Crystal record: Ba2TiMoO6 (P4/mmm)

The starting structure is that of BaTiO3 (Pm-3m), with half of the Ti replaced by Mo in one ordered arrangement.

The geometry is from PBEsol (VASP, 520 eV cutoff) under symmetry constraints. Values from the machine-learned potential PET-MAD-S 1.6 follow a separate relaxation.

Computing times, on virtual CPUs of a shared server
Method | k-points | One run
PBEsol (VASP) | 8×8×4 | 3.8 min on 1 CPU
r2SCAN+rVV10 (VASP) | 8×8×4 | 4.1 min on 2 CPUs
PET-MAD-S 1.6 | n/a | under 1 s on 1 CPU
One run is the wall time to compute the 10-atom cell from scratch, at fixed geometry with those k-points, plus any analysis of its bands, orbitals and charges, which differs between methods.

The density of states is a broadened average over interpolated bands, and can be 20% or more from the value at the Fermi level itself.

The crystal is tetragonal (P4/mmm). Its primitive cell in fractional coordinates:
a, b, c = 3.99, 3.99, 8.055 Å; α, β, γ = 90°, 90°, 90°
O 0 0 0.2517
O 0.5 0 0
O 0 0.5 0
O 0 0 0.7483
O 0.5 0 0.5
O 0 0.5 0.5
Ti 0 0 0.5
Mo 0 0 0
Ba 0.5 0.5 0.2566
Ba 0.5 0.5 0.7434

At 0 K, PET-MAD-S 1.6 finds no imaginary vibration in a supercell of 40 atoms.

Method | Formation energy (eV/atom) | Volume per atom (Å³) | Bulk modulus (GPa) | Density of states at E_F (states/eV per atom)
PBEsol | −2.880 | 12.82 | n/a | 0.26
PET-MAD-S 1.6 | n/a | 12.96 | 169 | n/a

It has no band gap in PBEsol, and the states at the Fermi level are mainly Mo d.